Relaxed structures: SrMg2Rh2

One point defect at a time was put into SrMg2Rh2: Rh vacancy; H interstitial. The perfect cell has 25 atoms. Its lattice was held, and the atoms relaxed.

SrMg2Rh2 (I4/mmm), relaxed in r2SCAN+D3(BJ)-ATM:
{"group": "I4/mmm", "cell": {"a": 4.322, "c": 11.08}, "sites": [["Mg", "4d", 0, 0.5, 0.25], ["Rh", "4e", 0, 0, 0.3876], ["Sr", "2a", 0, 0, 0]]}

A neutral Rh vacancy in SrMg2Rh2 (I4/mmm), 25-atom cell, relaxed in r2SCAN:
{"group": "I4", "cell": {"a": 9.717, "c": 11.112}, "sites": [["Mg", "4b", 0, 0.5, 0.0469], ["Mg", "8c", 0.0962, 0.198, 0.0502], ["Mg", "8c", 0.1029, 0.2048, 0.5549], ["Rh", "2a", 0, 0, 0.1938], ["Rh", "8c", 0.1006, 0.7001, 0.6852], ["Rh", "8c", 0.105, 0.6993, 0.91], ["Sr", "2a", 0, 0, 0.8011], ["Sr", "8c", 0.1012, 0.696, 0.2995]]}

A neutral Rh vacancy in SrMg2Rh2 (I4/mmm), 25-atom cell, relaxed in PBEsol:
{"group": "I4", "cell": {"a": 9.661, "c": 11.051}, "sites": [["Mg", "4b", 0, 0.5, 0.0467], ["Mg", "8c", 0.0959, 0.1971, 0.0516], ["Mg", "8c", 0.1021, 0.2035, 0.5528], ["Rh", "2a", 0, 0, 0.1997], ["Rh", "8c", 0.1006, 0.7005, 0.6853], ["Rh", "8c", 0.1046, 0.7001, 0.9097], ["Sr", "2a", 0, 0, 0.8007], ["Sr", "8c", 0.1021, 0.6945, 0.2991]]}

A neutral Rh vacancy in SrMg2Rh2 (I4/mmm), 25-atom cell, relaxed in r2SCAN+D3(BJ)-ATM:
{"group": "I4", "cell": {"a": 9.665, "c": 11.08}, "sites": [["Mg", "4b", 0, 0.5, 0.0468], ["Mg", "8c", 0.0961, 0.1976, 0.0508], ["Mg", "8c", 0.1026, 0.2041, 0.5539], ["Rh", "2a", 0, 0, 0.1968], ["Rh", "8c", 0.1004, 0.7004, 0.685], ["Rh", "8c", 0.1048, 0.6997, 0.91], ["Sr", "2a", 0, 0, 0.8009], ["Sr", "8c", 0.1013, 0.696, 0.2994]]}

A neutral H interstitial in SrMg2Rh2 (I4/mmm), 25-atom cell, relaxed in r2SCAN:
26
Lattice="6.5183 2.1728 5.5561 2.1728 -6.5183 -5.5561 -2.1728 6.5183 -5.5561" pbc="T T T"
Mg 2.164 -0.039 -8.379
Mg 0.01 2.141 -8.354
Sr 2.214 -2.175 -5.604
Sr 2.195 2.154 -5.604
Rh 4.329 -4.374 -4.36
Rh 4.351 -0.011 -4.354
Rh 0.006 4.315 -4.355
Rh 4.349 4.249 -4.276
Mg 0.01 2.141 -2.854
Mg 4.337 -2.194 -2.848
Mg 2.164 -0.039 -2.829
Mg 6.529 -0.048 -2.821
Mg 2.164 4.324 -2.804
Mg 4.342 2.074 -2.747
Rh 6.522 -2.269 -1.376
Rh 2.179 -2.204 -1.297
Rh 2.157 2.144 -1.292
Rh 6.52 2.144 -1.289
Rh 2.178 6.507 -1.298
H 6.523 -1.184 -0.048
Sr 4.291 -0.046 -0.048
Sr 4.346 4.318 -0.048
Rh 6.52 2.144 1.193
Mg 6.529 -0.048 2.725
Mg 4.342 2.074 2.652
Sr 6.505 2.148 5.508

A neutral H interstitial in SrMg2Rh2 (I4/mmm), 25-atom cell, relaxed in PBEsol:
26
Lattice="6.4805 2.1602 5.5255 2.1602 -6.4805 -5.5255 -2.1602 6.4805 -5.5255" pbc="T T T"
Mg 2.153 -0.039 -8.332
Mg 0.008 2.125 -8.31
Sr 2.214 -2.16 -5.573
Sr 2.178 2.138 -5.573
Rh 4.302 -4.349 -4.339
Rh 4.328 -0.01 -4.333
Rh 4.324 4.218 -4.268
Rh 0.003 4.288 -4.335
Mg 4.312 -2.182 -2.828
Mg 6.491 -0.051 -2.798
Mg 2.153 -0.039 -2.814
Mg 0.008 2.125 -2.836
Mg 2.152 4.298 -2.792
Mg 4.317 2.067 -2.732
Rh 6.484 -2.262 -1.352
Rh 2.164 -2.193 -1.286
Rh 2.142 2.131 -1.282
Rh 6.484 2.126 -1.278
Rh 2.168 6.471 -1.288
H 6.485 -1.141 -0.048
Sr 4.255 -0.042 -0.048
Sr 4.32 4.293 -0.048
Rh 6.484 2.126 1.183
Mg 4.317 2.067 2.637
Mg 6.491 -0.051 2.703
Sr 6.471 2.129 5.478

A neutral H interstitial in SrMg2Rh2 (I4/mmm), 25-atom cell, relaxed in r2SCAN+D3(BJ)-ATM:
26
Lattice="6.4834 2.1611 5.5402 2.1611 -6.4834 -5.5402 -2.1611 6.4834 -5.5402" pbc="T T T"
Mg 2.152 -0.039 -8.355
Mg 0.009 2.129 -8.331
Sr 2.205 -2.163 -5.588
Sr 2.183 2.142 -5.588
Rh 4.305 -4.35 -4.346
Rh 4.328 -0.01 -4.34
Rh 4.326 4.223 -4.265
Rh 0.005 4.291 -4.342
Mg 4.314 -2.182 -2.839
Mg 2.152 -0.039 -2.821
Mg 6.494 -0.049 -2.811
Mg 0.009 2.129 -2.845
Mg 2.153 4.301 -2.797
Mg 4.319 2.062 -2.739
Rh 6.487 -2.26 -1.371
Rh 2.166 -2.192 -1.294
Rh 2.144 2.133 -1.289
Rh 6.486 2.133 -1.286
Rh 2.167 6.473 -1.295
H 6.488 -1.17 -0.048
Sr 4.267 -0.045 -0.048
Sr 4.322 4.295 -0.048
Rh 6.486 2.133 1.19
Mg 4.319 2.062 2.643
Mg 6.494 -0.049 2.715
Sr 6.471 2.135 5.493
